Relaxed structures: HfTaNbN3

One point defect at a time was put into HfTaNbN3: Hf vacancy (site 1 of 2); Hf vacancy (site 2 of 2); O interstitial. The perfect cell has 48 atoms. Its lattice was held, and the atoms relaxed.

HfTaNbN3 (P3m1), relaxed in r2SCAN:
{"group": "P3m1", "cell": {"a": 3.007, "c": 16.737}, "sites": [["Hf", "1c", "2/3", "1/3", 0.4166], ["Hf", "1c", "2/3", "1/3", 0.7499], ["N", "1b", "1/3", "2/3", 0.0004], ["N", "1b", "1/3", "2/3", 0.1653], ["N", "1b", "1/3", "2/3", 0.3304], ["N", "1b", "1/3", "2/3", 0.5022], ["N", "1b", "1/3", "2/3", 0.6645], ["N", "1b", "1/3", "2/3", 0.837], ["Nb", "1a", 0, 0, 0.2501], ["Nb", "1a", 0, 0, 0.5833], ["Ta", "1a", 0, 0, 0.9166], ["Ta", "1c", "2/3", "1/3", 0.0836]]}

HfTaNbN3 (P3m1), relaxed in PBEsol:
{"group": "P3m1", "cell": {"a": 2.995, "c": 16.569}, "sites": [["Hf", "1c", "2/3", "1/3", 0.4163], ["Hf", "1c", "2/3", "1/3", 0.7501], ["N", "1b", "1/3", "2/3", 0.0006], ["N", "1b", "1/3", "2/3", 0.1654], ["N", "1b", "1/3", "2/3", 0.3301], ["N", "1b", "1/3", "2/3", 0.5022], ["N", "1b", "1/3", "2/3", 0.6643], ["N", "1b", "1/3", "2/3", 0.8372], ["Nb", "1a", 0, 0, 0.2499], ["Nb", "1a", 0, 0, 0.5832], ["Ta", "1a", 0, 0, 0.9168], ["Ta", "1c", "2/3", "1/3", 0.0837]]}

A neutral Hf vacancy (site 1 of 2) in HfTaNbN3 (P3m1), 48-atom cell, relaxed in r2SCAN:
{"group": "P3m1", "cell": {"a": 6.014, "c": 16.737}, "sites": [["Hf", "1b", "1/3", "2/3", 0.7486], ["Hf", "3d", 0.3215, 0.1607, 0.4165], ["Hf", "3d", 0.3335, 0.1667, 0.7485], ["N", "1c", "2/3", "1/3", 0.0003], ["N", "1c", "2/3", "1/3", 0.167], ["N", "1c", "2/3", "1/3", 0.3347], ["N", "1c", "2/3", "1/3", 0.4982], ["N", "1c", "2/3", "1/3", 0.6632], ["N", "1c", "2/3", "1/3", 0.8362], ["N", "3d", 0.1611, 0.3222, 0.5025], ["N", "3d", 0.1614, 0.3229, 0.3307], ["N", "3d", 0.1665, 0.3331, 0.0003], ["N", "3d", 0.1666, 0.3332, 0.8364], ["N", "3d", 0.1681, 0.3363, 0.1662], ["N", "3d", 0.1684, 0.3369, 0.6638], ["Nb", "1a", 0, 0, 0.2492], ["Nb", "1a", 0, 0, 0.5851], ["Nb", "3d", 0.0024, 0.5012, 0.2542], ["Nb", "3d", 0.0029, 0.5014, 0.5801], ["Ta", "1a", 0, 0, 0.9164], ["Ta", "1b", "1/3", "2/3", 0.0846], ["Ta", "3d", 0, 0.5, 0.9162], ["Ta", "3d", 0.3338, 0.1669, 0.0846]]}

A neutral Hf vacancy (site 1 of 2) in HfTaNbN3 (P3m1), 48-atom cell, relaxed in PBEsol:
{"group": "P3m1", "cell": {"a": 5.991, "c": 16.569}, "sites": [["Hf", "1a", 0, 0, 0.7489], ["Hf", "3d", 0.0002, 0.5001, 0.7487], ["Hf", "3d", 0.5054, 0.0107, 0.4162], ["N", "1b", "1/3", "2/3", 0.0006], ["N", "1b", "1/3", "2/3", 0.1673], ["N", "1b", "1/3", "2/3", 0.3338], ["N", "1b", "1/3", "2/3", 0.4988], ["N", "1b", "1/3", "2/3", 0.6627], ["N", "1b", "1/3", "2/3", 0.8364], ["N", "3d", 0.3296, 0.1648, 0.6635], ["N", "3d", 0.3299, 0.165, 0.1665], ["N", "3d", 0.3336, 0.1668, 0.8365], ["N", "3d", 0.3336, 0.1668, 0.0007], ["N", "3d", 0.3425, 0.1712, 0.3302], ["N", "3d", 0.3433, 0.1716, 0.5026], ["Nb", "1c", "2/3", "1/3", 0.2488], ["Nb", "1c", "2/3", "1/3", 0.5851], ["Nb", "3d", 0.1653, 0.3307, 0.5801], ["Nb", "3d", 0.1655, 0.331, 0.254], ["Ta", "1a", 0, 0, 0.0846], ["Ta", "1c", "2/3", "1/3", 0.9166], ["Ta", "3d", 0.0004, 0.5002, 0.0847], ["Ta", "3d", "1/6", "1/3", 0.9164]]}

A neutral Hf vacancy (site 2 of 2) in HfTaNbN3 (P3m1), 48-atom cell, relaxed in r2SCAN:
{"group": "P3m1", "cell": {"a": 6.014, "c": 16.737}, "sites": [["Hf", "1a", 0, 0, 0.4179], ["Hf", "3d", 0.0002, 0.5001, 0.4181], ["Hf", "3d", 0.5058, 0.0117, 0.7502], ["N", "1b", "1/3", "2/3", 0.1653], ["N", "1b", "1/3", "2/3", 0.3314], ["N", "1b", "1/3", "2/3", 0.5037], ["N", "1b", "1/3", "2/3", 0.6687], ["N", "1b", "1/3", "2/3", 0.8329], ["N", "1b", "1/3", "2/3", 0.9986], ["N", "3d", 0.3299, 0.165, 0.5031], ["N", "3d", 0.3301, 0.1651, 0.9992], ["N", "3d", 0.3336, 0.1668, 0.3312], ["N", "3d", 0.3336, 0.1668, 0.1652], ["N", "3d", 0.3424, 0.1712, 0.8365], ["N", "3d", 0.3443, 0.1722, 0.6645], ["Nb", "1c", "2/3", "1/3", 0.2502], ["Nb", "1c", "2/3", "1/3", 0.5818], ["Nb", "3d", 0.1652, 0.3305, 0.5867], ["Nb", "3d", 0.1667, 0.3333, 0.2504], ["Ta", "1a", 0, 0, 0.0825], ["Ta", "1c", "2/3", "1/3", 0.9171], ["Ta", "3d", 0.0007, 0.5004, 0.0824], ["Ta", "3d", 0.1653, 0.3306, 0.9124]]}

A neutral Hf vacancy (site 2 of 2) in HfTaNbN3 (P3m1), 48-atom cell, relaxed in PBEsol:
{"group": "P3m1", "cell": {"a": 5.991, "c": 16.569}, "sites": [["Hf", "1a", 0, 0, 0.4175], ["Hf", "3d", 0.0002, 0.5001, 0.4178], ["Hf", "3d", 0.5053, 0.0106, 0.7502], ["N", "1b", "1/3", "2/3", 0.1653], ["N", "1b", "1/3", "2/3", 0.3309], ["N", "1b", "1/3", "2/3", 0.504], ["N", "1b", "1/3", "2/3", 0.6679], ["N", "1b", "1/3", "2/3", 0.8336], ["N", "1b", "1/3", "2/3", 0.9988], ["N", "3d", 0.3297, 0.1648, 0.5032], ["N", "3d", 0.3297, 0.1649, 0.9995], ["N", "3d", 0.3336, 0.1668, 0.3308], ["N", "3d", 0.3337, 0.1668, 0.1652], ["N", "3d", 0.3413, 0.1707, 0.8368], ["N", "3d", 0.3431, 0.1716, 0.6642], ["Nb", "1c", "2/3", "1/3", 0.2501], ["Nb", "1c", "2/3", "1/3", 0.5816], ["Nb", "3d", 0.1654, 0.3307, 0.5866], ["Nb", "3d", 0.1667, 0.3334, 0.2503], ["Ta", "1a", 0, 0, 0.0828], ["Ta", "1c", "2/3", "1/3", 0.9176], ["Ta", "3d", 0.0006, 0.5003, 0.0826], ["Ta", "3d", 0.1653, 0.3307, 0.9127]]}

A neutral O interstitial in HfTaNbN3 (P3m1), 48-atom cell, relaxed in r2SCAN:
{"group": "P3m1", "cell": {"a": 6.014, "c": 16.737}, "sites": [["Hf", "1c", "2/3", "1/3", 0.416], ["Hf", "1c", "2/3", "1/3", 0.7503], ["Hf", "3d", 0.1565, 0.3129, 0.7515], ["Hf", "3d", 0.1664, 0.3328, 0.4164], ["N", "1a", 0, 0, 0.004], ["N", "1a", 0, 0, 0.1673], ["N", "1a", 0, 0, 0.3311], ["N", "1a", 0, 0, 0.5005], ["N", "1a", 0, 0, 0.6626], ["N", "1a", 0, 0, 0.8415], ["N", "3d", 0.0001, 0.5, 0.1675], ["N", "3d", 0.0002, 0.5001, 0.3311], ["N", "3d", 0.0006, 0.5003, 0.5], ["N", "3d", 0.0017, 0.5008, 0.0041], ["N", "3d", 0.5053, 0.0106, 0.843], ["N", "3d", 0.5083, 0.0166, 0.659], ["Nb", "1b", "1/3", "2/3", 0.2515], ["Nb", "1b", "1/3", "2/3", 0.5815], ["Nb", "3d", 0.3335, 0.1667, 0.2514], ["Nb", "3d", 0.337, 0.1685, 0.5804], ["O", "1b", "1/3", "2/3", 0.747], ["Ta", "1b", "1/3", "2/3", 0.9194], ["Ta", "1c", "2/3", "1/3", 0.0864], ["Ta", "3d", 0.1668, 0.3336, 0.0861], ["Ta", "3d", 0.3376, 0.1688, 0.9209]]}

A neutral O interstitial in HfTaNbN3 (P3m1), 48-atom cell, relaxed in PBEsol:
{"group": "P3m1", "cell": {"a": 5.991, "c": 16.569}, "sites": [["Hf", "1c", "2/3", "1/3", 0.4159], ["Hf", "1c", "2/3", "1/3", 0.7503], ["Hf", "3d", 0.1562, 0.3124, 0.7516], ["Hf", "3d", 0.1665, 0.333, 0.4162], ["N", "1a", 0, 0, 0.0042], ["N", "1a", 0, 0, 0.1674], ["N", "1a", 0, 0, 0.3307], ["N", "1a", 0, 0, 0.5007], ["N", "1a", 0, 0, 0.6621], ["N", "1a", 0, 0, 0.8423], ["N", "3d", 0, 0.5, 0.1676], ["N", "3d", 0.0001, 0.5, 0.3308], ["N", "3d", 0.0009, 0.5004, 0.5004], ["N", "3d", 0.0018, 0.5009, 0.0041], ["N", "3d", 0.5049, 0.0098, 0.8427], ["N", "3d", 0.5086, 0.0171, 0.6592], ["Nb", "1b", "1/3", "2/3", 0.2513], ["Nb", "1b", "1/3", "2/3", 0.5817], ["Nb", "3d", 0.3335, 0.1668, 0.2512], ["Nb", "3d", 0.3366, 0.1683, 0.5804], ["O", "1b", "1/3", "2/3", 0.7457], ["Ta", "1b", "1/3", "2/3", 0.9195], ["Ta", "1c", "2/3", "1/3", 0.0864], ["Ta", "3d", 0.1668, 0.3336, 0.0863], ["Ta", "3d", 0.3369, 0.1684, 0.9212]]}
